Relaxed structures: Ca4AsBiO

In Ca4AsBiO, one O atom in 5 was replaced by H, N or F. All runs used one cell of 35 atoms, in which the atoms and the lattice relaxed.

Ca4AsBiO (I4mm), relaxed in r2SCAN+D3(BJ):
{"group": "I4mm", "cell": {"a": 4.584, "c": 16.216}, "sites": [["As", "2a", 0, 0, 0.5284], ["Bi", "2a", 0, 0, 0.803], ["Ca", "2a", 0, 0, 0.0001], ["Ca", "2a", 0, 0, 0.3476], ["Ca", "4b", 0, 0.5, 0.1563], ["O", "2a", 0, 0, 0.1434]]}

Ca4AsBiO (I4mm), relaxed in HSE06:
{"group": "I4mm", "cell": {"a": 4.616, "c": 16.399}, "sites": [["As", "2a", 0, 0, 0.5288], ["Bi", "2a", 0, 0, 0.8028], ["Ca", "2a", 0, 0, 0.0006], ["Ca", "2a", 0, 0, 0.3489], ["Ca", "4b", 0, 0.5, 0.156], ["O", "2a", 0, 0, 0.142]]}

H substituting for O in Ca4AsBiO (I4mm), 1 in 5, spin-polarized, relaxed in r2SCAN:
{"group": "I4", "cell": {"a": 10.307, "c": 16.439}, "sites": [["As", "2a", 0, 0, 0.8696], ["As", "8c", 0.0985, 0.7038, 0.3696], ["Bi", "2a", 0, 0, 0.6001], ["Bi", "8c", 0.1011, 0.6981, 0.0963], ["Ca", "2a", 0, 0, 0.0495], ["Ca", "2a", 0, 0, 0.4108], ["Ca", "4b", 0, 0.5, 0.2429], ["Ca", "8c", 0.0995, 0.2004, 0.7439], ["Ca", "8c", 0.1006, 0.2011, 0.2415], ["Ca", "8c", 0.101, 0.6987, 0.5504], ["Ca", "8c", 0.103, 0.699, 0.8988], ["H", "2a", 0, 0, 0.2765], ["O", "8c", 0.101, 0.6993, 0.7576]]}

H substituting for O in Ca4AsBiO (I4mm), 1 in 5, spin-polarized, relaxed in PBEsol:
{"group": "I4", "cell": {"a": 10.219, "c": 16.288}, "sites": [["As", "2a", 0, 0, 0.8696], ["As", "8c", 0.0982, 0.7046, 0.3695], ["Bi", "2a", 0, 0, 0.5997], ["Bi", "8c", 0.1005, 0.6996, 0.0966], ["Ca", "2a", 0, 0, 0.0485], ["Ca", "2a", 0, 0, 0.4099], ["Ca", "4b", 0, 0.5, 0.2431], ["Ca", "8c", 0.0995, 0.2004, 0.744], ["Ca", "8c", 0.1003, 0.6989, 0.5506], ["Ca", "8c", 0.1012, 0.2022, 0.2419], ["Ca", "8c", 0.1027, 0.699, 0.8994], ["H", "2a", 0, 0, 0.2711], ["O", "8c", 0.1006, 0.6995, 0.7579]]}

H substituting for O in Ca4AsBiO (I4mm), 1 in 5, spin-polarized, relaxed in r2SCAN+D3(BJ):
{"group": "I4", "cell": {"a": 10.238, "c": 16.311}, "sites": [["As", "2a", 0, 0, 0.8696], ["As", "8c", 0.0985, 0.7037, 0.37], ["Bi", "2a", 0, 0, 0.6001], ["Bi", "8c", 0.1009, 0.6984, 0.0961], ["Ca", "2a", 0, 0, 0.0492], ["Ca", "2a", 0, 0, 0.411], ["Ca", "4b", 0, 0.5, 0.2425], ["Ca", "8c", 0.0996, 0.2006, 0.7437], ["Ca", "8c", 0.1002, 0.2004, 0.2414], ["Ca", "8c", 0.101, 0.6988, 0.5513], ["Ca", "8c", 0.1029, 0.6987, 0.8991], ["H", "2a", 0, 0, 0.2765], ["O", "8c", 0.1012, 0.6992, 0.7566]]}

H substituting for O in Ca4AsBiO (I4mm), 1 in 5, spin-polarized, relaxed in HSE06:
{"group": "I4", "cell": {"a": 10.322, "c": 16.48}, "sites": [["As", "2a", 0, 0, 0.8699], ["As", "8c", 0.0985, 0.704, 0.3693], ["Bi", "2a", 0, 0, 0.6001], ["Bi", "8c", 0.1012, 0.6979, 0.0963], ["Ca", "2a", 0, 0, 0.0496], ["Ca", "2a", 0, 0, 0.4107], ["Ca", "4b", 0, 0.5, 0.243], ["Ca", "8c", 0.0994, 0.2004, 0.744], ["Ca", "8c", 0.1009, 0.2017, 0.2414], ["Ca", "8c", 0.101, 0.6987, 0.5499], ["Ca", "8c", 0.103, 0.699, 0.8988], ["H", "2a", 0, 0, 0.2766], ["O", "8c", 0.1008, 0.6994, 0.7581]]}

N substituting for O in Ca4AsBiO (I4mm), 1 in 5, relaxed in r2SCAN:
{"group": "I4", "cell": {"a": 10.348, "c": 16.296}, "sites": [["As", "2a", 0, 0, 0.8749], ["As", "8c", 0.1013, 0.6993, 0.3711], ["Bi", "2a", 0, 0, 0.5949], ["Bi", "8c", 0.1013, 0.6949, 0.0965], ["Ca", "2a", 0, 0, 0.0776], ["Ca", "2a", 0, 0, 0.3918], ["Ca", "4b", 0, 0.5, 0.2461], ["Ca", "8c", 0.0982, 0.705, 0.8998], ["Ca", "8c", 0.1002, 0.1991, 0.7443], ["Ca", "8c", 0.1004, 0.2012, 0.2431], ["Ca", "8c", 0.1005, 0.7009, 0.5509], ["N", "2a", 0, 0, 0.2405], ["O", "8c", 0.0975, 0.7015, 0.7575]]}

N substituting for O in Ca4AsBiO (I4mm), 1 in 5, relaxed in PBEsol:
{"group": "I4", "cell": {"a": 10.26, "c": 16.147}, "sites": [["As", "2a", 0, 0, 0.8752], ["As", "8c", 0.1011, 0.6995, 0.3711], ["Bi", "2a", 0, 0, 0.5947], ["Bi", "8c", 0.1012, 0.695, 0.0964], ["Ca", "2a", 0, 0, 0.0774], ["Ca", "2a", 0, 0, 0.3917], ["Ca", "4b", 0, 0.5, 0.2458], ["Ca", "8c", 0.0982, 0.7046, 0.8999], ["Ca", "8c", 0.1002, 0.199, 0.7442], ["Ca", "8c", 0.1004, 0.2013, 0.2429], ["Ca", "8c", 0.1006, 0.7009, 0.5515], ["N", "2a", 0, 0, 0.2403], ["O", "8c", 0.0974, 0.7014, 0.7574]]}

N substituting for O in Ca4AsBiO (I4mm), 1 in 5, relaxed in r2SCAN+D3(BJ):
{"group": "I4", "cell": {"a": 10.286, "c": 16.147}, "sites": [["As", "2a", 0, 0, 0.8755], ["As", "8c", 0.1012, 0.6992, 0.3716], ["Bi", "2a", 0, 0, 0.5948], ["Bi", "8c", 0.1012, 0.6952, 0.0963], ["Ca", "2a", 0, 0, 0.0762], ["Ca", "2a", 0, 0, 0.3925], ["Ca", "4b", 0, 0.5, 0.2455], ["Ca", "8c", 0.0983, 0.7042, 0.9001], ["Ca", "8c", 0.1003, 0.1991, 0.7441], ["Ca", "8c", 0.1003, 0.2011, 0.2429], ["Ca", "8c", 0.1007, 0.7009, 0.5524], ["N", "2a", 0, 0, 0.2402], ["O", "8c", 0.0975, 0.7014, 0.7562]]}

N substituting for O in Ca4AsBiO (I4mm), 1 in 5, relaxed in HSE06:
{"group": "I4", "cell": {"a": 10.353, "c": 16.364}, "sites": [["As", "2a", 0, 0, 0.8753], ["As", "8c", 0.1012, 0.6995, 0.371], ["Bi", "2a", 0, 0, 0.5946], ["Bi", "8c", 0.1018, 0.6944, 0.0963], ["Ca", "2a", 0, 0, 0.0787], ["Ca", "2a", 0, 0, 0.3912], ["Ca", "4b", 0, 0.5, 0.2465], ["Ca", "8c", 0.0984, 0.705, 0.8997], ["Ca", "8c", 0.1001, 0.1991, 0.7448], ["Ca", "8c", 0.1004, 0.2012, 0.2432], ["Ca", "8c", 0.1007, 0.7007, 0.5498], ["N", "2a", 0, 0, 0.2397], ["O", "8c", 0.0975, 0.7015, 0.7582]]}

F substituting for O in Ca4AsBiO (I4mm), 1 in 5, relaxed in r2SCAN:
{"group": "I4", "cell": {"a": 10.327, "c": 16.406}, "sites": [["As", "2a", 0, 0, 0.8692], ["As", "8c", 0.0978, 0.7047, 0.37], ["Bi", "2a", 0, 0, 0.5987], ["Bi", "8c", 0.0991, 0.7021, 0.098], ["Ca", "2a", 0, 0, 0.0449], ["Ca", "2a", 0, 0, 0.4074], ["Ca", "4b", 0, 0.5, 0.244], ["Ca", "8c", 0.0988, 0.1999, 0.7441], ["Ca", "8c", 0.0993, 0.6999, 0.5505], ["Ca", "8c", 0.1009, 0.6998, 0.9005], ["Ca", "8c", 0.104, 0.2068, 0.2434], ["F", "2a", 0, 0, 0.2585], ["O", "8c", 0.0998, 0.7, 0.758]]}

F substituting for O in Ca4AsBiO (I4mm), 1 in 5, relaxed in PBEsol:
{"group": "I4", "cell": {"a": 10.239, "c": 16.276}, "sites": [["As", "2a", 0, 0, 0.8692], ["As", "8c", 0.0979, 0.7046, 0.37], ["Bi", "2a", 0, 0, 0.5986], ["Bi", "8c", 0.0992, 0.7018, 0.0979], ["Ca", "2a", 0, 0, 0.0451], ["Ca", "2a", 0, 0, 0.4074], ["Ca", "4b", 0, 0.5, 0.2439], ["Ca", "8c", 0.0988, 0.1999, 0.744], ["Ca", "8c", 0.0993, 0.6999, 0.5507], ["Ca", "8c", 0.1008, 0.6997, 0.9005], ["Ca", "8c", 0.1039, 0.2066, 0.2433], ["F", "2a", 0, 0, 0.2585], ["O", "8c", 0.0998, 0.7, 0.7581]]}

F substituting for O in Ca4AsBiO (I4mm), 1 in 5, relaxed in r2SCAN+D3(BJ):
{"group": "I4", "cell": {"a": 10.26, "c": 16.279}, "sites": [["As", "2a", 0, 0, 0.8694], ["As", "8c", 0.0979, 0.7045, 0.3704], ["Bi", "2a", 0, 0, 0.5986], ["Bi", "8c", 0.0991, 0.7023, 0.0978], ["Ca", "2a", 0, 0, 0.0453], ["Ca", "2a", 0, 0, 0.4077], ["Ca", "4b", 0, 0.5, 0.2436], ["Ca", "8c", 0.099, 0.1999, 0.7438], ["Ca", "8c", 0.0993, 0.6999, 0.5515], ["Ca", "8c", 0.1006, 0.6997, 0.9008], ["Ca", "8c", 0.1037, 0.2064, 0.2433], ["F", "2a", 0, 0, 0.258], ["O", "8c", 0.0998, 0.7, 0.757]]}

F substituting for O in Ca4AsBiO (I4mm), 1 in 5, relaxed in HSE06:
{"group": "I4", "cell": {"a": 10.373, "c": 16.441}, "sites": [["As", "2a", 0, 0, 0.8692], ["As", "8c", 0.0981, 0.7047, 0.3695], ["Bi", "2a", 0, 0, 0.5987], ["Bi", "8c", 0.0992, 0.702, 0.0983], ["Ca", "2a", 0, 0, 0.0448], ["Ca", "2a", 0, 0, 0.4074], ["Ca", "4b", 0, 0.5, 0.2443], ["Ca", "8c", 0.0986, 0.1998, 0.7441], ["Ca", "8c", 0.0992, 0.6995, 0.5493], ["Ca", "8c", 0.1005, 0.7004, 0.9003], ["Ca", "8c", 0.1044, 0.2075, 0.2435], ["F", "2a", 0, 0, 0.2603], ["O", "8c", 0.0996, 0.7002, 0.7589]]}
